Relaxed structures: CaMgAgGa

In CaMgAgGa, one Ag atom in 8 was replaced by Li, Cd or Au. All runs used one cell of 32 atoms, in which the atoms and the lattice relaxed.

CaMgAgGa (F-43m), relaxed in HSE06:
{"group": "F-43m", "cell": {"a": 7.031}, "sites": [["Ag", "4d", 0.25, 0.25, 0.75], ["Ca", "4a", 0, 0, 0], ["Ga", "4c", 0.25, 0.25, 0.25], ["Mg", "4b", 0, 0, 0.5]]}

Li substituting for Ag in CaMgAgGa (F-43m), 1 in 8, relaxed in r2SCAN:
{"group": "F-43m", "cell": {"a": 13.957}, "sites": [["Ag", "4c", 0.25, 0.25, 0.25], ["Ag", "24f", 0, 0, 0.2502], ["Ca", "16e", 0.1242, 0.1242, 0.6242], ["Ca", "16e", 0.1256, 0.1256, 0.1256], ["Ga", "4a", 0, 0, 0], ["Ga", "4b", 0, 0, 0.5], ["Ga", "24g", 0.0034, 0.25, 0.75], ["Li", "4d", 0.25, 0.25, 0.75], ["Mg", "16e", 0.123, 0.123, 0.877], ["Mg", "16e", 0.1255, 0.1255, 0.3745]]}

Li substituting for Ag in CaMgAgGa (F-43m), 1 in 8, relaxed in PBEsol:
{"group": "F-43m", "cell": {"a": 13.839}, "sites": [["Ag", "4c", 0.25, 0.25, 0.25], ["Ag", "24f", 0, 0, 0.2503], ["Ca", "16e", 0.1243, 0.1243, 0.6243], ["Ca", "16e", 0.1255, 0.1255, 0.1255], ["Ga", "4a", 0, 0, 0], ["Ga", "4b", 0, 0, 0.5], ["Ga", "24g", 0.003, 0.25, 0.75], ["Li", "4d", 0.25, 0.25, 0.75], ["Mg", "16e", 0.1229, 0.1229, 0.8771], ["Mg", "16e", 0.1255, 0.1255, 0.3745]]}

Li substituting for Ag in CaMgAgGa (F-43m), 1 in 8, relaxed in HSE06:
{"group": "F-43m", "cell": {"a": 14.068}, "sites": [["Ag", "4c", 0.25, 0.25, 0.25], ["Ag", "24f", 0, 0, 0.2503], ["Ca", "16e", 0.1246, 0.1246, 0.6246], ["Ca", "16e", 0.1255, 0.1255, 0.1255], ["Ga", "4a", 0, 0, 0], ["Ga", "4b", 0, 0, 0.5], ["Ga", "24g", 0.0029, 0.25, 0.75], ["Li", "4d", 0.25, 0.25, 0.75], ["Mg", "16e", 0.1235, 0.1235, 0.8765], ["Mg", "16e", 0.1256, 0.1256, 0.3744]]}

Cd substituting for Ag in CaMgAgGa (F-43m), 1 in 8, relaxed in r2SCAN:
{"group": "F-43m", "cell": {"a": 13.973}, "sites": [["Ag", "4c", 0.25, 0.25, 0.25], ["Ag", "24f", 0, 0, 0.2493], ["Ca", "16e", 0.1235, 0.1235, 0.6235], ["Ca", "16e", 0.1254, 0.1254, 0.1254], ["Cd", "4d", 0.25, 0.25, 0.75], ["Ga", "4a", 0, 0, 0], ["Ga", "4b", 0, 0, 0.5], ["Ga", "24g", 0.0006, 0.25, 0.75], ["Mg", "16e", 0.1233, 0.1233, 0.8767], ["Mg", "16e", 0.1251, 0.1251, 0.3749]]}

Cd substituting for Ag in CaMgAgGa (F-43m), 1 in 8, relaxed in PBEsol:
{"group": "F-43m", "cell": {"a": 13.855}, "sites": [["Ag", "4c", 0.25, 0.25, 0.25], ["Ag", "24f", 0, 0, 0.2494], ["Ca", "16e", 0.1235, 0.1235, 0.6235], ["Ca", "16e", 0.1254, 0.1254, 0.1254], ["Cd", "4d", 0.25, 0.25, 0.75], ["Ga", "4a", 0, 0, 0], ["Ga", "4b", 0, 0, 0.5], ["Ga", "24g", 0.0005, 0.25, 0.75], ["Mg", "16e", 0.1231, 0.1231, 0.8769], ["Mg", "16e", 0.125, 0.125, 0.375]]}

Cd substituting for Ag in CaMgAgGa (F-43m), 1 in 8, relaxed in HSE06:
{"group": "F-43m", "cell": {"a": 14.089}, "sites": [["Ag", "4c", 0.25, 0.25, 0.25], ["Ag", "24f", 0, 0, 0.2492], ["Ca", "16e", 0.1234, 0.1234, 0.6234], ["Ca", "16e", 0.1254, 0.1254, 0.1254], ["Cd", "4d", 0.25, 0.25, 0.75], ["Ga", "4a", 0, 0, 0], ["Ga", "4b", 0, 0, 0.5], ["Ga", "24g", 0.0007, 0.25, 0.75], ["Mg", "16e", 0.1234, 0.1234, 0.8766], ["Mg", "16e", 0.1251, 0.1251, 0.3749]]}

Au substituting for Ag in CaMgAgGa (F-43m), 1 in 8, relaxed in r2SCAN:
{"group": "F-43m", "cell": {"a": 13.933}, "sites": [["Ag", "4c", 0.25, 0.25, 0.25], ["Ag", "24f", 0, 0, 0.2503], ["Au", "4d", 0.25, 0.25, 0.75], ["Ca", "16e", 0.1244, 0.1244, 0.1244], ["Ca", "16e", 0.1263, 0.1263, 0.6263], ["Ga", "4a", 0, 0, 0], ["Ga", "4b", 0, 0, 0.5], ["Ga", "24g", 0.0029, 0.25, 0.25], ["Mg", "16e", 0.1249, 0.1249, 0.3751], ["Mg", "16e", 0.1265, 0.1265, 0.8735]]}

Au substituting for Ag in CaMgAgGa (F-43m), 1 in 8, relaxed in PBEsol:
{"group": "F-43m", "cell": {"a": 13.815}, "sites": [["Ag", "4c", 0.25, 0.25, 0.25], ["Ag", "24f", 0, 0, 0.2502], ["Au", "4d", 0.25, 0.25, 0.75], ["Ca", "16e", 0.1246, 0.1246, 0.1246], ["Ca", "16e", 0.1261, 0.1261, 0.6261], ["Ga", "4a", 0, 0, 0], ["Ga", "4b", 0, 0, 0.5], ["Ga", "24g", 0.0023, 0.25, 0.25], ["Mg", "16e", 0.1248, 0.1248, 0.3752], ["Mg", "16e", 0.1262, 0.1262, 0.8738]]}

Au substituting for Ag in CaMgAgGa (F-43m), 1 in 8, relaxed in HSE06:
{"group": "F-43m", "cell": {"a": 14.049}, "sites": [["Ag", "4c", 0.25, 0.25, 0.25], ["Ag", "24f", 0, 0, 0.2503], ["Au", "4d", 0.25, 0.25, 0.75], ["Ca", "16e", 0.1244, 0.1244, 0.1244], ["Ca", "16e", 0.1264, 0.1264, 0.6264], ["Ga", "4a", 0, 0, 0], ["Ga", "4b", 0, 0, 0.5], ["Ga", "24g", 0.0028, 0.25, 0.25], ["Mg", "16e", 0.1249, 0.1249, 0.3751], ["Mg", "16e", 0.1266, 0.1266, 0.8734]]}
